Relaxed structures: Ga3Al3N5P

A uniaxial stress strained Ga3Al3N5P along [010]. Positive strain is tensile. Indices refer to the conventional cell of the ordered crystal (Pmm2). On the tetragonal axes of the simpler crystal in which Al and Ga aren't told apart, [010] is of the type <100>. The atoms and the rest of the lattice relaxed, so that the only stress is the imposed one.

Ga3Al3N5P (Pmm2), -0.5% uniaxial strain along [010], relaxed in r2SCAN (VASP):
{"group": "Pmm2", "cell": {"a": 3.258, "b": 3.268, "c": 13.689}, "sites": [["Al", "1a", 0, 0, 0.3016], ["Al", "1a", 0, 0, 0.6823], ["Al", "1d", 0.5, 0.5, 0.1513], ["Ga", "1a", 0, 0, 0.9971], ["Ga", "1d", 0.5, 0.5, 0.5272], ["Ga", "1d", 0.5, 0.5, 0.8364], ["N", "1b", 0, 0.5, 0.226], ["N", "1b", 0, 0.5, 0.6103], ["N", "1b", 0, 0.5, 0.9175], ["N", "1c", 0.5, 0, 0.0789], ["N", "1c", 0.5, 0, 0.7561], ["P", "1c", 0.5, 0, 0.4153]]}

Ga3Al3N5P (Pmm2), -0.5% uniaxial strain along [010], relaxed in PBEsol (VASP):
{"group": "Pmm2", "cell": {"a": 3.249, "b": 3.264, "c": 13.738}, "sites": [["Al", "1a", 0, 0, 0.3005], ["Al", "1a", 0, 0, 0.683], ["Al", "1d", 0.5, 0.5, 0.1506], ["Ga", "1a", 0, 0, 0.9965], ["Ga", "1d", 0.5, 0.5, 0.5285], ["Ga", "1d", 0.5, 0.5, 0.8369], ["N", "1b", 0, 0.5, 0.2256], ["N", "1b", 0, 0.5, 0.6104], ["N", "1b", 0, 0.5, 0.9174], ["N", "1c", 0.5, 0, 0.0778], ["N", "1c", 0.5, 0, 0.757], ["P", "1c", 0.5, 0, 0.416]]}

Ga3Al3N5P (Pmm2), -1% uniaxial strain along [010], relaxed in r2SCAN (VASP):
{"group": "Pmm2", "cell": {"a": 3.242, "b": 3.267, "c": 13.733}, "sites": [["Al", "1a", 0, 0, 0.3016], ["Al", "1a", 0, 0, 0.6821], ["Al", "1d", 0.5, 0.5, 0.1513], ["Ga", "1a", 0, 0, 0.9971], ["Ga", "1d", 0.5, 0.5, 0.5269], ["Ga", "1d", 0.5, 0.5, 0.8363], ["N", "1b", 0, 0.5, 0.2262], ["N", "1b", 0, 0.5, 0.6102], ["N", "1b", 0, 0.5, 0.9177], ["N", "1c", 0.5, 0, 0.0791], ["N", "1c", 0.5, 0, 0.7562], ["P", "1c", 0.5, 0, 0.4155]]}

Ga3Al3N5P (Pmm2), -1% uniaxial strain along [010], relaxed in PBEsol (VASP):
{"group": "Pmm2", "cell": {"a": 3.233, "b": 3.264, "c": 13.779}, "sites": [["Al", "1a", 0, 0, 0.3005], ["Al", "1a", 0, 0, 0.6828], ["Al", "1d", 0.5, 0.5, 0.1505], ["Ga", "1a", 0, 0, 0.9963], ["Ga", "1d", 0.5, 0.5, 0.5282], ["Ga", "1d", 0.5, 0.5, 0.8367], ["N", "1b", 0, 0.5, 0.2259], ["N", "1b", 0, 0.5, 0.6103], ["N", "1b", 0, 0.5, 0.9175], ["N", "1c", 0.5, 0, 0.0779], ["N", "1c", 0.5, 0, 0.7571], ["P", "1c", 0.5, 0, 0.4163]]}

Ga3Al3N5P (Pmm2), -1.5% uniaxial strain along [010], relaxed in r2SCAN (VASP):
{"group": "Pmm2", "cell": {"a": 3.226, "b": 3.265, "c": 13.778}, "sites": [["Al", "1a", 0, 0, 0.3015], ["Al", "1a", 0, 0, 0.682], ["Al", "1d", 0.5, 0.5, 0.1512], ["Ga", "1a", 0, 0, 0.9969], ["Ga", "1d", 0.5, 0.5, 0.5267], ["Ga", "1d", 0.5, 0.5, 0.8362], ["N", "1b", 0, 0.5, 0.2265], ["N", "1b", 0, 0.5, 0.6101], ["N", "1b", 0, 0.5, 0.9177], ["N", "1c", 0.5, 0, 0.0791], ["N", "1c", 0.5, 0, 0.7563], ["P", "1c", 0.5, 0, 0.4156]]}

Ga3Al3N5P (Pmm2), -1.5% uniaxial strain along [010], relaxed in PBEsol (VASP):
{"group": "Pmm2", "cell": {"a": 3.216, "b": 3.263, "c": 13.822}, "sites": [["Al", "1a", 0, 0, 0.3004], ["Al", "1a", 0, 0, 0.6826], ["Al", "1d", 0.5, 0.5, 0.1505], ["Ga", "1a", 0, 0, 0.9962], ["Ga", "1d", 0.5, 0.5, 0.528], ["Ga", "1d", 0.5, 0.5, 0.8366], ["N", "1b", 0, 0.5, 0.2261], ["N", "1b", 0, 0.5, 0.6103], ["N", "1b", 0, 0.5, 0.9176], ["N", "1c", 0.5, 0, 0.078], ["N", "1c", 0.5, 0, 0.7572], ["P", "1c", 0.5, 0, 0.4165]]}

Ga3Al3N5P (Pmm2), -1.5% uniaxial strain along [010], other dimensions held, relaxed in r2SCAN (VASP):
{"group": "Pmm2", "cell": {"a": 3.226, "b": 3.27, "c": 13.644}, "sites": [["Al", "1a", 0, 0, 0.3012], ["Al", "1a", 0, 0, 0.6822], ["Al", "1d", 0.5, 0.5, 0.151], ["Ga", "1a", 0, 0, 0.9968], ["Ga", "1d", 0.5, 0.5, 0.5271], ["Ga", "1d", 0.5, 0.5, 0.8362], ["N", "1b", 0, 0.5, 0.2262], ["N", "1b", 0, 0.5, 0.6106], ["N", "1b", 0, 0.5, 0.9177], ["N", "1c", 0.5, 0, 0.079], ["N", "1c", 0.5, 0, 0.7564], ["P", "1c", 0.5, 0, 0.4157]]}

Ga3Al3N5P (Pmm2), -1.5% uniaxial strain along [010], other dimensions held, relaxed in PBEsol (VASP):
{"group": "Pmm2", "cell": {"a": 3.216, "b": 3.264, "c": 13.697}, "sites": [["Al", "1a", 0, 0, 0.3002], ["Al", "1a", 0, 0, 0.6827], ["Al", "1d", 0.5, 0.5, 0.1504], ["Ga", "1a", 0, 0, 0.9962], ["Ga", "1d", 0.5, 0.5, 0.5282], ["Ga", "1d", 0.5, 0.5, 0.8366], ["N", "1b", 0, 0.5, 0.2259], ["N", "1b", 0, 0.5, 0.6106], ["N", "1b", 0, 0.5, 0.9176], ["N", "1c", 0.5, 0, 0.078], ["N", "1c", 0.5, 0, 0.7572], ["P", "1c", 0.5, 0, 0.4165]]}
